Relaxed structures: Ru3Co2NiCu2

In Ru3Co2NiCu2, every Co atom was replaced by Mo or Ir. Each began in the structure of Ru3Co2NiCu2, and the atoms and the lattice relaxed within its symmetry.

Ru3Mo2NiCu2 (C222), held on the lattice of Ru3Co2NiCu2, relaxed in PBEsol (VASP):
{"group": "C222", "cell": {"a": 5.082, "b": 7.282, "c": 5.083}, "sites": [["Cu", "4k", 0.25, 0.25, 0.754], ["Mo", "2b", 0, 0.5, 0], ["Mo", "2d", 0, 0, 0.5], ["Ni", "2a", 0, 0, 0], ["Ru", "2c", 0, 0.5, 0.5], ["Ru", "4k", 0.25, 0.25, 0.2474]]}
